Computed properties of Co3Au (Pm-3m)

Co3Au was built from Au (Fm-3m) by replacing 75% of the Au by Co in an ordered pattern.

VASP relaxed the cell in PBE, with PBE PAW potentials (Co, Au), a 450 eV cutoff, Gaussian smearing of 0.1 eV. A copy was also relaxed with the machine-learned potential MACE-MPA-0.

Computing times, on virtual CPUs of a shared server
Method | k-points | One run
PBE (VASP) | 9×9×9 | 37 s on 1 CPU
MACE-MPA-0 | n/a | under 1 s on 1 CPU
One run is the wall time to compute the 4-atom cell from scratch, at fixed geometry with those k-points, plus any analysis of its bands, orbitals and charges, which differs between methods.

The plasma energy is the unscreened one, from the bands' slopes on the Fermi surface, which was sampled on a fine grid of its own, and not on the k-mesh. It is not the plasmon's energy, which is shifted by transitions between bands. Among metals that have been measured, Drude fits to optical data mostly come within 10% of such values for simple and noble metals. They are up to about 40% lower for transition metals and their compounds, and lower still for strongly correlated ones. Spin-orbit coupling can matter with Au: in tests on metals with 5d elements, it lowered the plasma energy by 5% typically and 17% at most. Bulk Co3Au was computed with parallel spins. At its relaxed geometry under PBE, the lower of two antiparallel starts ends about 165 meV per magnetic atom higher, and no other order was tried.

Formation energy (eV/atom): PBE gives 0.160, MACE-MPA-0 gives 0.191
Spin moment per atom (μB): PBE gives 1.31
Volume per atom (Å³): PBE gives 12.69, MACE-MPA-0 gives 12.68
Drude plasma energy (mean over directions), in eV: PBE gives 6.56

It has no band gap in PBE, and the states at the Fermi level are mainly Co d.

At 0 K, PBE finds no imaginary vibration at the zone centre. In PBE it is unstable against its elements.

The crystal is cubic (Pm-3m). Its primitive cell in JSON:
{"lattice_angstrom": [[0.0, 0.0, 3.7025], [3.7025, 0.0, 0.0], [0.0, 3.7025, 0.0]], "species": ["Co", "Co", "Co", "Au"], "fractional": [[0.0, 0.0, 0.0], [0.0, 0.5, 0.5], [0.5, 0.0, 0.5], [0.5, 0.5, 0.0]]}